Computed properties of KRb2Sc3Te6 (Cm)

This crystal was built from RbScTe2 (R3m) by replacing 33.3% of the Rb by K in an ordered pattern.

Method
Our DFT code relaxed the cell in r2SCAN, with our DFT code's soft PAW datasets, plane waves to 500 eV, Gaussian smearing of 0.02 eV. That geometry also served for the hybrid HSE06 (our DFT code). A copy was also relaxed with PBEsol (our DFT code).

Computing times, on virtual CPUs of a shared AMD EPYC server
Method | k-points | One run
r2SCAN (our DFT code) | 4×4×3 | 2.2 min on 1 CPU
PBEsol (our DFT code) | 4×4×3 | 78 s on 1 CPU
M06 (VASP) | 2×2×2 | not given
HSE06 (our DFT code) | 2×2×2 | 71 s on 1 CPU
One run is the wall time to compute the 12-atom cell from scratch, at fixed geometry with those k-points, plus any analysis of its bands, orbitals and charges, which differs between methods.

Spin-orbit coupling is left out of the properties listed below, though the crystal holds Te.

Properties
Property | Method and value
Band gap (eV) | r2SCAN gives 1.23, HSE06 gives 1.70, PBEsol gives 0.77
Formation energy (eV/atom) | r2SCAN gives −1.476, PBEsol gives −1.237
Volume per atom (Å³) | r2SCAN gives 33.91, PBEsol gives 32.46
Mean static permittivity | r2SCAN gives 14.0
Bulk modulus (GPa) | PBEsol gives 32
Mean electronic permittivity | r2SCAN gives 6.90

In r2SCAN the gap is indirect; the valence edge is mainly Te p; the conduction edge is mainly Sc d. M06 typically makes a semiconductor's gap 0.5 eV too wide. The hybrid M06 in the program VASP disagrees on the band gap, giving 2.34 eV. mBJ in the program VASP has no result, as it failed a test of convergence.

Stability
At 0 K, r2SCAN finds no imaginary vibration at the zone centre.

Structure
The crystal is monoclinic (Cm). Its primitive cell in POSCAR format:
KRb2Sc3Te6
1.0
6.4638 -3.7319 -0.0003
6.4637 3.7317 -0.0001
-2.1549 1.2441 8.4354
Sc K Rb Te
3 1 2 6
Direct
0.499 0.6663 0.496
0.8312 0 0.4948
0.1653 0.3337 0.496
0.9998 0 0.9994
0.3337 0.333 0.0003
0.6667 0.667 0.0003
0.1022 0.6686 0.3045
0.4314 0 0.3045
0.7708 0.3314 0.3045
0.2272 0 0.6884
0.5649 0.3312 0.6881
0.8961 0.6688 0.6881